TaSi3C2Ge2 (Pm)

This crystal was modelled from SnSi3C2Ge2 (Pm; itself made from SiC by substitution) by replacing Sn by Ta.

The DFT code relaxed the cell in PBE, with the DFT code's soft PAW datasets, plane waves to 420 eV, Gaussian smearing of 0.1 eV. A copy was also relaxed with the machine-learned potential PET-OMat-S.

Computing times, on virtual CPUs of a shared Intel Xeon (Granite Rapids) server
Method | k-points | One run
PBE | 5×13×8 | 2.4 min on 1 CPU
r2SCAN | 5×13×8 | 3.7 min on 1 CPU
PET-OMat-S | n/a | under 1 s on 1 CPU
One run is the wall time to compute the 8-atom cell from scratch, at fixed geometry with those k-points, plus any analysis of its bands, orbitals and charges, which differs between methods.

The density of states is a broadened average over interpolated bands, and can be 20% or more from the value at the Fermi level itself. The formation energy's elemental references include diamond-cubic C.

Monoclinic, Pm (No. 6), with a = 5.126 Å, b = 2.994 Å, c = 7.627 Å, β = 90.5°
C 1b (0.461, 1/2, 0.478), 1a (0.965, 0, 0.505)
Si 1b (0.803, 1/2, 0.420), 1a (0.288, 0, 0.405), 1b (0.450, 1/2, 0.725)
Ge 1a (0.301, 0, 0.081), 1b (0.765, 1/2, 0.087)
Ta 1a (0.967, 0, 0.801)

Method | Formation energy (eV/atom) | Volume per atom (Å³) | Bulk modulus (GPa) | Density of states at E_F (states/eV per atom)
PBE | 0.100 | 14.63 | n/a | 0.18
PET-OMat-S | 0.118 | 14.61 | 132 | n/a

It has no band gap in PBE, and the states at the Fermi level are mainly Ta d and Ge p. The tight-binding model GFN1-xTB has no result, as it relaxes the crystal to another structure.

At 0 K, PET-OMat-S finds it unstable, with imaginary vibration in a supercell of 64 atoms (down to 75i cm⁻¹). In PBE it is unstable against its elements.